Relaxed structures: InAl3O6

The amount of N in InAl3O6 was varied, by putting it in place of one O atom (3-fold site) in cells of 40 and 10 atoms. In each cell the atoms and the lattice relaxed.

N substituting for O (3-fold site) in InAl3O6 (R3), 4.17% N, spin-polarized, relaxed in PBE (Quantum ESPRESSO):
40
Lattice="-4.9878 2.8806 -4.4657 5.0235 2.8913 -4.4984 0.0085 -5.7978 -4.4987" pbc="T T T"
Al 0.05 0.003 -11.522
O 0.929 -1.161 -10.085
O -1.4 -0.23 -10.078
O 0.586 1.32 -10.113
Al 2.539 -1.472 -9.171
Al 0.079 2.87 -9.151
Al -2.48 -1.463 -9.147
Al 0.038 -0.053 -8.76
O 4.115 -1.499 -7.958
O -3.316 -2.824 -7.933
O 1.691 -2.823 -7.95
O -0.882 -1.539 -7.943
O -3.255 -0.07 -7.923
O 1.784 -0.059 -7.942
N -0.824 1.488 -7.928
O 1.645 2.848 -7.944
O -0.713 4.331 -7.927
Al 0.029 -2.918 -7.035
Al -2.52 1.421 -6.993
Al 2.518 1.443 -7.038
In -2.463 -1.462 -6.277
In 2.516 -1.454 -6.289
In -0.009 2.911 -6.291
O 0.904 -4.035 -5.61
O -1.413 -3.125 -5.599
O 0.546 -1.558 -5.595
O -1.591 0.301 -5.574
O 3.422 0.288 -5.566
O -3.909 1.228 -5.587
O 1.084 1.238 -5.621
O -1.963 2.787 -5.564
O 3.054 2.773 -5.6
Al 0.022 -0.004 -4.671
Al 0.001 -2.9 -4.262
Al 2.53 1.443 -4.254
Al -2.476 1.452 -4.237
O 1.59 -0.043 -3.456
O -0.834 -1.374 -3.44
O -0.736 1.397 -3.442
In -0.005 0.004 -1.783

N substituting for O (3-fold site) in InAl3O6 (R3), 16.7% N, spin-polarized, relaxed in PBE (Quantum ESPRESSO):
10
Lattice="5.0238 0.0189 -0.0738 2.4955 -4.3737 -0.0762 0.0774 2.8812 -4.4885" pbc="T T T"
Al 2.603 1.415 -4.31
N 4.222 -1.419 -3.531
O 1.658 -0.066 -3.511
O 4.325 1.44 -3.509
Al 2.512 -1.463 -2.588
In 5.021 0.038 -1.908
O 6.097 -1.651 -1.252
O 3.064 -0.11 -1.165
O 3.412 -2.631 -1.132
Al 5.069 -2.92 -0.286
